Trigonal Sc2HfRu2 from first principles

Sc2HfRu2 was derived from Sc2HfIr2 (P-3m1) by replacing Ir by Ru.

Method
Our DFT code relaxed the cell in r2SCAN, with our DFT code's soft PAW datasets, plane waves to 500 eV, Gaussian smearing of 0.1 eV. That geometry also served for RPA@r2SCAN (VASP). A copy was also relaxed with the hybrid HSE06 (our DFT code) and PBEsol (our DFT code).

Computing times, on virtual CPUs of a shared AMD EPYC server
Method | k-points | One run
r2SCAN (our DFT code) | 10×10×7 | 46 s on 1 CPU
r2SCAN (VASP) | 10×10×7 | not given
PBEsol (our DFT code) | 10×10×7 | 26 s on 1 CPU
N12-SX (VASP) | 8×8×6 | not given
HSE06 (our DFT code) | 8×8×6 | 40 s on 4 CPUs
RPA@r2SCAN (VASP) | n/a | not given
PBEsol+DMFT (w2dynamics) | 12×12×8 | not given
One run is the wall time to compute the 5-atom cell from scratch, at fixed geometry with those k-points, plus any analysis of its bands, orbitals and charges, which differs between methods. N12-SX (VASP) takes its exact exchange from every second k-point along each axis. The RPA's time for a cell covers about twenty starts of its program, on the primitive cell and several k-meshes, which count as one run. DMFT's k-points and times are for primitive cells, which can have fewer atoms, and one run covers its bands and all the iterations of its loop.

The RPA's numerical error is about 5 meV per atom in a crystal with a clear gap and 15 in one without, or at times three times that, so it doesn't resolve smaller differences. HSE06 tends to make a metal's bands too wide and its moments too large, so a GGA is often nearer to measurement. The density of states is a broadened average over interpolated bands, and can be 20% or more from the value at the Fermi level itself.

Structure
The crystal is trigonal (P-3m1). Its primitive cell in extended XYZ format, in Å:
5
Lattice="2.2265 0 3.8564 2.2265 0 -3.8564 0 5.6581 0" pbc="T T T"
Sc 2.226 1.931 -1.285
Sc 2.226 3.727 1.285
Hf 0 0 0
Ru 2.226 4.784 -1.285
Ru 2.226 0.874 1.285

Stability
At 0 K, r2SCAN finds no imaginary vibration at the zone centre.

Properties
Property | Method and value
Formation energy (eV/atom) | r2SCAN gives −0.444, HSE06 gives −0.509, PBEsol gives −0.373, RPA@r2SCAN gives −0.362
Volume per atom (Å³) | r2SCAN gives 19.43, HSE06 gives 19.39, PBEsol gives 18.97
Bulk modulus (GPa) | HSE06 gives 122, PBEsol gives 125
Density of states at E_F (states/eV per atom) | r2SCAN gives 0.63, HSE06 gives 0.51, PBEsol gives 0.63
Shear modulus (GPa) | HSE06 gives 35, PBEsol gives 39
Debye temperature from elasticity (K) | HSE06 gives 260, PBEsol gives 274
Highest phonon at Γ (cm⁻¹) | r2SCAN gives 225, HSE06 gives 229, PBEsol gives 228

It has no band gap in r2SCAN. It has none in N12-SX or HSE06 either. Dynamical mean-field theory (PBEsol+DMFT in w2dynamics; U = 4.7 eV and J = 0.62 eV on Ru d) describes the paramagnet at 600 K. Such results depend on U and J. The paramagnet is a Fermi liquid. It has a mass enhancement of 1.0 and no large unscreened d moment.